Crystal record: LaZrTaO6 (P312)

This crystal was modelled from LaTiSbO6 (P312) by replacing Sb by Ta, then replacing Ti by Zr.

We optimised the atoms and lattice with plane-wave PBE in VASP, keeping the symmetry. We then ran r2SCAN (VASP) on the result. For comparison we relaxed it with the machine-learned potential PET-OMat-S.

Computing times, on virtual CPUs of a shared server
Method | k-points | One run
PBE (VASP) | 7×7×6 | 3.3 min on 1 CPU
r2SCAN (VASP) | 7×7×6 | 3 min on 4 CPUs
PET-OMat-S | n/a | under 1 s on 1 CPU
One run is the wall time to compute the 9-atom cell from scratch, at fixed geometry with those k-points, plus any analysis of its bands, orbitals and charges, which differs between methods.

Property | Method and value
Band gap (eV) | PBE gives 4.14, r2SCAN gives 4.64
Formation energy (eV/atom) | PBE gives −3.296
Volume per atom (Å³) | PBE gives 14.66, PET-OMat-S gives 14.66
Bulk modulus (GPa) | PET-OMat-S gives 132

In PBE the gap is indirect; the valence edge is mainly O p.

At 0 K, PET-OMat-S finds no imaginary vibration in a supercell of 72 atoms.

The crystal is trigonal, P312 (No. 149), with a = 5.444 Å, c = 5.142 Å. Its sites are O 6l (0.0135, 0.6412, 0.285); Zr 1f (2/3, 1/3, 1/2); Ta 1d (1/3, 2/3, 1/2); La 1a (0, 0, 0). La has 6 O at 2.47 Å; Zr has 6 O at 2.11 Å; Ta has 6 O at 2.01 Å.